Relaxed structures: BaCl2

The outermost plane of Cl on both faces of a (10-10) film of BaCl2 was replaced by F, Br or I. The film has 18 atoms in its cell. They relaxed, at the in-plane lattice that an earlier step gave it.

A (10-10) film of BaCl2, about 14 Å thick, relaxed in PBEsol (VASP):
18
Lattice="4.5869 0 0 0 7.9914 0 0 0 25.6516" pbc="T T F"
Cl 2.293 6.195 6.53
Cl 0 2.906 7.211
Ba 0 7.913 7.343
Ba 2.293 3.907 9.084
Cl 2.293 0.678 9.439
Cl 0 5.93 9.525
Cl 0 2.889 10.974
Ba 0 7.949 11.824
Cl 2.293 5.585 12.245
Cl 2.293 1.589 13.406
Ba 0 3.953 13.828
Cl 0 6.885 14.678
Cl 0 1.934 16.126
Cl 2.293 4.673 16.212
Ba 2.293 7.903 16.568
Ba 0 3.917 18.309
Cl 0 6.902 18.441
Cl 2.293 2.2 19.121

A (10-10) film of BaCl2, about 14 Å thick, with F for the outermost Cl, relaxed in PBEsol (VASP):
18
Lattice="4.5869 0 0 0 7.9914 0 0 0 25.5143" pbc="T T F"
F 2.293 7.518 6.108
Ba 0 7.9 6.977
Cl 0 2.885 7.276
Cl 0 5.767 9.145
Ba 2.293 3.649 9.269
Cl 2.293 0.487 9.445
Cl 0 2.7 11.07
Ba 0 7.679 11.575
Cl 2.293 5.366 12.072
Cl 2.293 1.371 13.442
Ba 0 3.684 13.939
Cl 0 6.696 14.445
Cl 2.293 4.483 16.069
Ba 2.293 7.645 16.245
Cl 0 1.772 16.37
Cl 0 6.88 18.238
Ba 0 3.904 18.537
F 2.293 3.523 19.406

A (10-10) film of BaCl2, about 14 Å thick, with Br for the outermost Cl, relaxed in PBEsol (VASP):
18
Lattice="4.5869 0 0 0 7.9914 0 0 0 25.5143" pbc="T T F"
Br 2.293 6.105 6.254
Cl 0 2.937 7.165
Ba 0 7.96 7.264
Ba 2.293 3.912 9.036
Cl 2.293 0.678 9.365
Cl 0 5.946 9.433
Cl 0 2.89 10.917
Ba 0 7.944 11.746
Cl 2.293 5.58 12.169
Cl 2.293 1.585 13.345
Ba 0 3.948 13.768
Cl 0 6.885 14.597
Cl 0 1.951 16.082
Cl 2.293 4.674 16.149
Ba 2.293 7.908 16.478
Ba 0 3.965 18.25
Cl 0 6.933 18.349
Br 2.293 2.109 19.261

A (10-10) film of BaCl2, about 14 Å thick, with I for the outermost Cl, relaxed in PBEsol (VASP):
18
Lattice="4.5869 0 0 0 7.9914 0 0 0 25.5143" pbc="T T F"
I 2.293 6 5.932
Ba 0 0.021 7.248
Cl 0 2.968 7.199
Ba 2.293 3.918 9.063
Cl 2.293 0.679 9.362
Cl 0 5.965 9.399
Cl 0 2.893 10.934
Ba 0 7.939 11.732
Cl 2.293 5.578 12.159
Cl 2.293 1.582 13.356
Ba 0 3.944 13.782
Cl 0 6.888 14.58
Cl 0 1.969 16.115
Cl 2.293 4.675 16.152
Ba 2.293 7.914 16.451
Ba 0 4.017 18.266
Cl 0 6.964 18.315
I 2.293 2.004 19.582
